Relaxed structures: AgPS3

In AgPS3, a fraction x of the S atoms was replaced by Te. Every composition used one cell of 10 atoms with 6 of these sites, and the atoms and the lattice relaxed.

Ag2P2Te3S3 (Cm), relaxed in PBE (VASP):
{"group": "Cm", "cell": {"a": 12.045, "b": 7.356, "c": 8.006, "beta": 126.11}, "sites": [["Ag", "4b", 0.0069, 0.2584, 0.0014], ["P", "2a", 0.1403, 0.5, 0.7106], ["P", "2a", 0.3627, 0, 0.3126], ["S", "2a", 0.1706, 0.5, 0.9859], ["S", "4b", 0.0018, 0.2884, 0.5093], ["Te", "2a", 0.1631, 0, 0.3195], ["Te", "2a", 0.3128, 0, 0.9671], ["Te", "2a", 0.333, 0.5, 0.6831]]}

Ag2P2Te5S (C2), relaxed in PBE+D3 (CP2K):
{"group": "C2", "cell": {"a": 11.888, "b": 7.726, "c": 7.441, "beta": 124.14}, "sites": [["Ag", "2a", 0, 0.2454, 0], ["Ag", "2a", 0, 0.7117, 0], ["P", "4c", 0.1564, 0.5107, 0.588], ["S", "2b", 0, 0.3242, 0.5], ["Te", "2b", 0, 0.7877, 0.5], ["Te", "4c", 0.1701, 0.9733, 0.008], ["Te", "4c", 0.2172, 0.4816, 0.2986]]}

AgPTe3 (C2/m), relaxed in PBE+D3 (CP2K) (doubtful: it relaxed to a cell whose proportions differ from the given one's by over 8%):
{"group": "C2/m", "cell": {"a": 11.386, "b": 7.966, "c": 7.656, "beta": 121.5}, "sites": [["Ag", "4g", 0, 0.2735, 0], ["P", "4i", 0.1747, 0.5, 0.5971], ["Te", "4h", 0, 0.2584, 0.5], ["Te", "4i", 0.1689, 0, 0.015], ["Te", "4i", 0.2215, 0.5, 0.2686]]}
